Relaxed structures: HfZrO4

In HfZrO4, every O atom was replaced by S or Se. Each began in the structure of HfZrO4, and the atoms and the lattice relaxed within its symmetry.

HfZrO4 (I-4m2), relaxed in PBE (VASP):
{"group": "I-4m2", "cell": {"a": 4.018, "c": 10.677}, "sites": [["Hf", "2d", 0, 0.5, 0.75], ["O", "4e", 0, 0, 0.2033], ["O", "4f", 0, 0.5, 0.5503], ["Zr", "2a", 0, 0, 0]]}

HfZrO4 (I-4m2), relaxed in LAK (VASP):
{"group": "I-4m2", "cell": {"a": 4.008, "c": 10.717}, "sites": [["Hf", "2d", 0, 0.5, 0.75], ["O", "4e", 0, 0, 0.2035], ["O", "4f", 0, 0.5, 0.5512], ["Zr", "2a", 0, 0, 0]]}

HfZrS4 (I-4m2), relaxed in PBE (VASP):
{"group": "I-4m2", "cell": {"a": 5.061, "c": 11.284}, "sites": [["Hf", "2d", 0, 0.5, 0.75], ["S", "4e", 0, 0, 0.2265], ["S", "4f", 0, 0.5, 0.5267], ["Zr", "2a", 0, 0, 0]]}

HfZrS4 (I-4m2), relaxed in LAK (VASP):
{"group": "I-4m2", "cell": {"a": 5.067, "c": 11.582}, "sites": [["Hf", "2d", 0, 0.5, 0.75], ["S", "4e", 0, 0, 0.2218], ["S", "4f", 0, 0.5, 0.5323], ["Zr", "2a", 0, 0, 0]]}

HfZrS4 (I-4m2), relaxed in LDA (SIESTA):
{"group": "I-4m2", "cell": {"a": 4.992, "c": 10.54}, "sites": [["Hf", "2d", 0, 0.5, 0.75], ["S", "4e", 0, 0, 0.2389], ["S", "4f", 0, 0.5, 0.5144], ["Zr", "2a", 0, 0, 0]]}

HfZrSe4 (I-4m2), relaxed in PBE (VASP):
{"group": "I-4m2", "cell": {"a": 5.331, "c": 11.438}, "sites": [["Hf", "2d", 0, 0.5, 0.75], ["Se", "4e", 0, 0, 0.2344], ["Se", "4f", 0, 0.5, 0.5184], ["Zr", "2a", 0, 0, 0]]}

HfZrSe4 (I-4m2), relaxed in LAK (VASP):
{"group": "I-4m2", "cell": {"a": 5.349, "c": 11.879}, "sites": [["Hf", "2d", 0, 0.5, 0.75], ["Se", "4e", 0, 0, 0.2266], ["Se", "4f", 0, 0.5, 0.5271], ["Zr", "2a", 0, 0, 0]]}

HfZrSe4 (I-4m2), relaxed in LDA (SIESTA):
{"group": "I-4m2", "cell": {"a": 5.241, "c": 10.67}, "sites": [["Hf", "2d", 0, 0.5, 0.75], ["Se", "4e", 0, 0, 0.2481], ["Se", "4f", 0, 0.5, 0.505], ["Zr", "2a", 0, 0, 0]]}
